Crystal record: Co2SSe (P4mm)

This crystal was derived from Fe2SSe (P4mm; itself made from FeSe by substitution) by replacing Fe by Co.

How was it computed?
The geometry is from rev-vdW-DF2 (VASP, 500 eV cutoff) under symmetry constraints. Single-point runs followed with r2SCAN (GPAW), PBE (GPAW) and all-electron LDA (FLEUR).

Computing times, on virtual CPUs of a shared server
Method | k-points | One run
rev-vdW-DF2 (VASP) | 11×11×7 | not given
PBE (GPAW) | 11×11×7 | 5.5 min on 2 CPUs
LDA (FLEUR) | 11×11×7 | not given
r2SCAN (GPAW) | 11×11×7 | 8.9 min on 2 CPUs
One run is the wall time to compute the 4-atom cell from scratch, at fixed geometry with those k-points, plus any analysis of its bands, orbitals and charges, which differs between methods.

The density of states is a broadened average over interpolated bands, and can be 20% or more from the value at the Fermi level itself. The formation energy's elemental references include the S8 molecule. The Fermi velocity is from interpolated bands, which at times puts it 10 to 20% too low. Bulk Co2SSe was computed with parallel spins. At its relaxed geometry under rev-vdW-DF2, the lower of two antiparallel starts ends within 15 meV per magnetic atom, so the true order is left open.

Where are the atoms?
data_Co2SSe
_symmetry_space_group_name_H-M 'P4mm'
_symmetry_Int_Tables_number 99
_cell_length_a 3.603
_cell_length_b 3.603
_cell_length_c 5.039
_cell_angle_alpha 90
_cell_angle_beta 90
_cell_angle_gamma 90
loop_
_atom_site_label
_atom_site_fract_x
_atom_site_fract_y
_atom_site_fract_z
S1 0 0 0.749
Co1 0 0.5 0.9874
Se1 0.5 0.5 0.2762

What does the calculation predict?
Formation energy (eV/atom): rev-vdW-DF2 gives −0.394
Spin moment per atom (μB): rev-vdW-DF2 gives 0.11, r2SCAN gives 0.23, PBE gives 0.02, LDA gives 0.04
Volume per atom (Å³): rev-vdW-DF2 gives 16.35
Density of states at E_F (states/eV per atom): rev-vdW-DF2 gives 1.09, r2SCAN gives 0.85, PBE gives 1.18, LDA gives 1.17
Mean Fermi velocity (10⁵ m/s): rev-vdW-DF2 gives 2.3, r2SCAN gives 2.9, PBE gives 2.2, LDA gives 2.2

It has no band gap in rev-vdW-DF2, and the states at the Fermi level are mainly Co d. With 14×14×10 k-points in place of 11×11×7, rev-vdW-DF2 gives a spin moment per atom of 0.15 μB.